Relaxed structures: B4PAsSb2

In B4PAsSb2, every As atom was replaced by N or Bi. Each began in the structure of B4PAsSb2, and the atoms and the lattice relaxed within its symmetry.

B4PAsSb2 (R3m), relaxed in N12 (VASP):
{"group": "R3m", "cell": {"a": 3.482, "c": 34.233}, "sites": [["As", "3a", 0, 0, 0.4996], ["B", "3a", 0, 0, 0.1855], ["B", "3a", 0, 0, 0.44], ["B", "3a", 0, 0, 0.6828], ["B", "3a", 0, 0, 0.9428], ["P", "3a", 0, 0, 0.9988], ["Sb", "3a", 0, 0, 0.2515], ["Sb", "3a", 0, 0, 0.7491]]}

B4PAsSb2 (R3m), relaxed in rSCAN (VASP):
{"group": "R3m", "cell": {"a": 3.513, "c": 34.509}, "sites": [["As", "3a", 0, 0, 0.4995], ["B", "3a", 0, 0, 0.1855], ["B", "3a", 0, 0, 0.44], ["B", "3a", 0, 0, 0.6829], ["B", "3a", 0, 0, 0.9427], ["P", "3a", 0, 0, 0.9986], ["Sb", "3a", 0, 0, 0.2516], ["Sb", "3a", 0, 0, 0.7492]]}

B4PAsSb2 (R3m), relaxed in r2SCAN0 (our DFT code):
{"group": "R3m", "cell": {"a": 3.493, "c": 34.315}, "sites": [["As", "3a", 0, 0, 0.5005], ["B", "3a", 0, 0, 0.0576], ["B", "3a", 0, 0, 0.317], ["B", "3a", 0, 0, 0.5601], ["B", "3a", 0, 0, 0.8145], ["P", "3a", 0, 0, 0.0013], ["Sb", "3a", 0, 0, 0.2507], ["Sb", "3a", 0, 0, 0.7485]]}

B4PNSb2 (R3m), unstable to distortion according to a learned potential, relaxed in r2SCAN (our DFT code):
{"group": "R3m", "cell": {"a": 3.385, "c": 32.919}, "sites": [["B", "3a", 0, 0, 0.0594], ["B", "3a", 0, 0, 0.3156], ["B", "3a", 0, 0, 0.5499], ["B", "3a", 0, 0, 0.8215], ["N", "3a", 0, 0, 0.5034], ["P", "3a", 0, 0, 0.0009], ["Sb", "3a", 0, 0, 0.2462], ["Sb", "3a", 0, 0, 0.7532]]}

B4PNSb2 (R3m), unstable to distortion according to a learned potential, relaxed in PBEsol (our DFT code):
{"group": "R3m", "cell": {"a": 3.361, "c": 32.824}, "sites": [["B", "3a", 0, 0, 0.1782], ["B", "3a", 0, 0, 0.4504], ["B", "3a", 0, 0, 0.6843], ["B", "3a", 0, 0, 0.9408], ["N", "3a", 0, 0, 0.4969], ["P", "3a", 0, 0, 0.9993], ["Sb", "3a", 0, 0, 0.2465], ["Sb", "3a", 0, 0, 0.7536]]}

B4PNSb2 (R3m), unstable to distortion according to a learned potential, relaxed in LDA (VASP):
{"group": "R3m", "cell": {"a": 3.346, "c": 32.722}, "sites": [["B", "3a", 0, 0, 0.059], ["B", "3a", 0, 0, 0.3158], ["B", "3a", 0, 0, 0.5494], ["B", "3a", 0, 0, 0.8219], ["N", "3a", 0, 0, 0.5032], ["P", "3a", 0, 0, 0.0008], ["Sb", "3a", 0, 0, 0.2464], ["Sb", "3a", 0, 0, 0.7535]]}

B4PNSb2 (R3m), unstable to distortion according to a learned potential, relaxed in HSE06 (our DFT code):
{"group": "R3m", "cell": {"a": 3.364, "c": 32.795}, "sites": [["B", "3a", 0, 0, 0.1783], ["B", "3a", 0, 0, 0.4502], ["B", "3a", 0, 0, 0.6844], ["B", "3a", 0, 0, 0.9406], ["N", "3a", 0, 0, 0.4968], ["P", "3a", 0, 0, 0.9992], ["Sb", "3a", 0, 0, 0.2467], ["Sb", "3a", 0, 0, 0.7538]]}

B4PBiSb2 (R3m), relaxed in PBEsol (our DFT code):
{"group": "R3m", "cell": {"a": 3.619, "c": 35.528}, "sites": [["B", "3a", 0, 0, 0.0563], ["B", "3a", 0, 0, 0.3185], ["B", "3a", 0, 0, 0.5661], ["B", "3a", 0, 0, 0.8081], ["Bi", "3a", 0, 0, 0.4997], ["P", "3a", 0, 0, 0.0017], ["Sb", "3a", 0, 0, 0.2543], ["Sb", "3a", 0, 0, 0.7453]]}

B4PBiSb2 (R3m), relaxed in LDA (VASP):
{"group": "R3m", "cell": {"a": 3.609, "c": 35.438}, "sites": [["B", "3a", 0, 0, 0.0561], ["B", "3a", 0, 0, 0.3186], ["B", "3a", 0, 0, 0.5663], ["B", "3a", 0, 0, 0.8079], ["Bi", "3a", 0, 0, 0.4997], ["P", "3a", 0, 0, 0.0018], ["Sb", "3a", 0, 0, 0.2545], ["Sb", "3a", 0, 0, 0.7452]]}

B4PBiSb2 (R3m), relaxed in N12 (VASP):
{"group": "R3m", "cell": {"a": 3.611, "c": 35.442}, "sites": [["B", "3a", 0, 0, 0.1921], ["B", "3a", 0, 0, 0.4337], ["B", "3a", 0, 0, 0.6815], ["B", "3a", 0, 0, 0.9439], ["Bi", "3a", 0, 0, 0.5003], ["P", "3a", 0, 0, 0.9982], ["Sb", "3a", 0, 0, 0.2548], ["Sb", "3a", 0, 0, 0.7456]]}

B4PBiSb2 (R3m), relaxed in rSCAN (VASP):
{"group": "R3m", "cell": {"a": 3.644, "c": 35.743}, "sites": [["B", "3a", 0, 0, 0.1921], ["B", "3a", 0, 0, 0.4337], ["B", "3a", 0, 0, 0.6816], ["B", "3a", 0, 0, 0.9438], ["Bi", "3a", 0, 0, 0.5004], ["P", "3a", 0, 0, 0.998], ["Sb", "3a", 0, 0, 0.2548], ["Sb", "3a", 0, 0, 0.7457]]}

B4PBiSb2 (R3m), relaxed in r2SCAN0 (our DFT code):
{"group": "R3m", "cell": {"a": 3.616, "c": 35.47}, "sites": [["B", "3a", 0, 0, 0.1916], ["B", "3a", 0, 0, 0.4341], ["B", "3a", 0, 0, 0.6818], ["B", "3a", 0, 0, 0.9435], ["Bi", "3a", 0, 0, 0.5004], ["P", "3a", 0, 0, 0.9981], ["Sb", "3a", 0, 0, 0.2545], ["Sb", "3a", 0, 0, 0.7459]]}

B4PBiSb2 (R3m), relaxed in HSE06 (our DFT code):
{"group": "R3m", "cell": {"a": 3.623, "c": 35.529}, "sites": [["B", "3a", 0, 0, 0.0565], ["B", "3a", 0, 0, 0.3183], ["B", "3a", 0, 0, 0.566], ["B", "3a", 0, 0, 0.8083], ["Bi", "3a", 0, 0, 0.4996], ["P", "3a", 0, 0, 0.0018], ["Sb", "3a", 0, 0, 0.2541], ["Sb", "3a", 0, 0, 0.7454]]}
